Relaxed structures: GeSb2Se4

One point defect at a time was put into a sheet of GeSb2Se4: Se-on-Ge antisite; Se vacancy (site 3 of 4); Sb vacancy (site 2 of 2). The perfect cell has 28 atoms. Its lattice was held, and the atoms relaxed.

A neutral Se vacancy (site 3 of 4) in a sheet of GeSb2Se4, 28-atom cell, spin-polarized, relaxed in rev-vdW-DF2 (VASP):
27
Lattice="7.9762 0 0 -3.9881 6.9076 0 0 0 23.4193" pbc="T T F"
Se 3.988 0 6.49
Se 2.01 3.463 6.519
Se 5.966 3.463 6.519
Se 3.988 6.889 6.519
Ge 0 2.303 7.782
Ge 3.988 2.288 7.796
Ge -1.982 5.763 7.796
Ge 1.982 5.763 7.796
Se 2.003 1.146 9.932
Se 5.973 1.146 9.932
Se 0 4.615 9.932
Se 3.988 4.605 10.091
Sb 3.988 0 11.622
Sb 0 0.127 11.572
Sb -1.884 3.39 11.572
Sb 1.884 3.39 11.572
Se 3.988 2.314 13.43
Se -2.004 5.75 13.43
Se 2.004 5.75 13.43
Sb 1.856 1.231 15.266
Sb 6.12 1.231 15.266
Sb 0 4.445 15.266
Sb 3.988 4.605 15.363
Se 3.988 0 16.627
Se 0 0.004 16.938
Se -1.991 3.452 16.938
Se 1.991 3.452 16.938

A neutral Sb vacancy (site 2 of 2) in a sheet of GeSb2Se4, 28-atom cell, relaxed in rev-vdW-DF2 (VASP):
27
Lattice="7.9762 0 0 -3.9881 6.9076 0 0 0 23.4193" pbc="T T F"
Se -1.994 3.454 6.54
Se 1.994 3.479 6.626
Se 0.022 6.895 6.626
Se 3.966 6.895 6.626
Ge -0.036 2.323 7.899
Ge 4.024 2.323 7.899
Ge -1.994 5.715 7.899
Ge 1.994 5.756 7.956
Se 1.994 1.151 9.828
Se 5.982 1.155 9.842
Se -0.003 4.603 9.842
Se 3.991 4.603 9.842
Sb 0.017 0.01 11.554
Sb 3.971 0.01 11.554
Sb 1.994 3.434 11.554
Sb -1.994 3.454 11.672
Se 0.034 2.283 13.282
Se 3.954 2.283 13.282
Se -1.994 5.796 13.282
Se 1.994 5.756 13.356
Sb 5.982 1.077 15.445
Sb 0.064 4.642 15.445
Sb 3.924 4.642 15.445
Se 0.071 0.041 16.728
Se 3.917 0.041 16.728
Se 1.994 3.372 16.728
Se -1.994 3.454 16.931
